Computed properties of SnZrSi2S2 (P4mm)

SnZrSi2S2 was derived from HfZrSi2S2 (P4mm; itself made from ZrSiS by substitution) by replacing Hf by Sn.

Method
We optimised the atoms and lattice with plane-wave PBEsol in GPAW, keeping the symmetry. For comparison we relaxed it with the machine-learned potential PET-MAD-S 1.6.

Computing times, on virtual CPUs of a shared server
Method | k-points | One run
PBEsol (GPAW) | 11×11×5 | 2.1 min on 2 CPUs
PET-MAD-S 1.6 | n/a | 1.1 s on 1 CPU
One run is the wall time to compute the 6-atom cell from scratch, at fixed geometry with those k-points, plus any analysis of its bands, orbitals and charges, which differs between methods.

The density of states is a broadened average over interpolated bands, and can be 20% or more from the value at the Fermi level itself. The formation energy's elemental references include the S8 molecule.

Properties
Property | Method and value
Formation energy (eV/atom) | PBEsol gives −0.652, PET-MAD-S 1.6 gives −0.569
Volume per atom (Å³) | PBEsol gives 17.87, PET-MAD-S 1.6 gives 18.67
Density of states at E_F (states/eV per atom) | PBEsol gives 0.30

It has no band gap in PBEsol.

Stability
At 0 K, PET-MAD-S 1.6 finds it unstable against strain.

Structure
data_SnZrSi2S2
_symmetry_space_group_name_H-M 'P4mm'
_symmetry_Int_Tables_number 99
_cell_length_a 3.557
_cell_length_b 3.557
_cell_length_c 8.472
_cell_angle_alpha 90
_cell_angle_beta 90
_cell_angle_gamma 90
loop_
_atom_site_label
_atom_site_fract_x
_atom_site_fract_y
_atom_site_fract_z
Si1 0 0.5 0.0151
S1 0.5 0.5 0.3617
S2 0 0 0.6001
Zr1 0 0 0.2783
Sn1 0.5 0.5 0.7297